Orthorhombic SrPd3Ge from first principles

This crystal was derived from BaPd3Ge (Imma) by replacing Ba by Sr.

We optimised the atoms and lattice with plane-wave r2SCAN in our DFT code, keeping the symmetry. For comparison we relaxed it with the hybrid HSE06 (our DFT code) and PBEsol (our DFT code).

Computing times, on virtual CPUs of a shared AMD EPYC server
Method | k-points | One run
r2SCAN (our DFT code) | 6×6×6 | 95 s on 1 CPU
PBEsol (our DFT code) | 6×6×6 | 60 s on 1 CPU
r2SCAN+rVV10 (our DFT code) | 6×6×6 | 58 s on 1 CPU
r2SCAN-L (VASP) | 6×6×6 | not given
HSE06 (our DFT code) | 6×6×6 | 74 s on 8 CPUs
One run is the wall time to compute the 10-atom cell from scratch, at fixed geometry with those k-points, plus any analysis of its bands, orbitals and charges, which differs between methods.

HSE06 tends to make a metal's bands too wide and its moments too large, so a GGA is often nearer to measurement. The density of states is a broadened average over interpolated bands, and can be 20% or more from the value at the Fermi level itself.

The crystal is orthorhombic (Imma). Its primitive cell in JSON:
{"lattice_angstrom": [[-2.8258, 4.5497, 4.0445], [2.8258, -4.5497, 4.0445], [2.8258, 4.5497, -4.0445]], "species": ["Ge", "Ge", "Pd", "Pd", "Pd", "Pd", "Pd", "Pd", "Sr", "Sr"], "fractional": [[0.0, 0.0, 0.0], [0.5, 0.0, 0.5], [0.1268, 0.8768, 0.25], [0.8732, 0.1232, 0.75], [0.7702, 0.5, 0.7702], [0.2298, 0.5, 0.2298], [0.2298, 0.0, 0.7298], [0.7702, 0.0, 0.2702], [0.7084, 0.4584, 0.25], [0.2916, 0.5416, 0.75]]}

Property | r2SCAN | HSE06 | PBEsol
Formation energy (eV/atom) | −0.650 | −0.771 | −0.601
Volume per atom (Å³) | 20.80 | 20.98 | 20.33
Bulk modulus (GPa) | 86 | n/a | 87
Density of states at E_F (states/eV per atom) | 0.40 | 0.35 | 0.42
Shear modulus (GPa) | 32 | n/a | 33

It has no band gap in r2SCAN, and the states at the Fermi level are mainly Ge p and Pd d. It has none in HSE06 either.

At 0 K, PBEsol finds no imaginary vibration at the zone centre, though the machine-learned potential PET-OMat-S finds a vibration that is very soft or unstable.